TaNbMo8 (Cmmm)

This crystal was derived from TaMo4 (I4/mmm) by replacing 50% of the Ta by Nb in an ordered pattern.

Method
The geometry is from r2SCAN (500 eV cutoff) under symmetry constraints. Values from the hybrid HSE06, PBEsol and the machine-learned potential PET-OMat-S follow a separate relaxation.

Computing times, on virtual CPUs of a shared AMD EPYC server
Method | k-points | One run
r2SCAN | 7×7×7 | 81 s on 1 CPU
PBEsol | 7×7×7 | 48 s on 1 CPU
r2SCAN+SOC | 7×7×7 | 60 s on 4 CPUs
HSE12s | 7×7×7 | 54 s on 8 CPUs
HSE06 | 7×7×7 | 46 s on 8 CPUs
PET-OMat-S | n/a | under 1 s on 1 CPU
One run is the wall time to compute the 10-atom cell from scratch, at fixed geometry with those k-points, plus any analysis of its bands, orbitals and charges, which differs between methods.

HSE06 tends to make a metal's bands too wide and its moments too large, so a GGA is often nearer to measurement. The density of states is a broadened average over interpolated bands, and can be 20% or more from the value at the Fermi level itself.

Structure
Orthorhombic, Cmmm (No. 65), with a = 4.491 Å, b = 15.938 Å, c = 4.492 Å
Mo 4i (0, 0.1996, 0), 4j (0, 0.3007, 1/2), 4i (0, 0.3965, 0), 4j (0, 0.1035, 1/2)
Nb 2a (0, 0, 0)
Ta 2c (0, 1/2, 1/2)

Properties
Formation energy (eV/atom): r2SCAN gives −0.092, HSE06 gives −0.104, PBEsol gives −0.086, PET-OMat-S gives −0.083
Volume per atom (Å³): r2SCAN gives 16.08, HSE06 gives 15.87, PBEsol gives 15.74, PET-OMat-S gives 16.24
Bulk modulus (GPa): PBEsol gives 265, PET-OMat-S gives 237
Density of states within 0.4 eV of E_F (states/eV per atom): r2SCAN gives 0.48, HSE06 gives 0.37, PBEsol gives 0.52

It has no band gap in r2SCAN, and the states at the Fermi level are mainly Mo d. It has none in HSE12s or HSE06 either.

Stability
At 0 K, r2SCAN finds no imaginary vibration at the zone centre.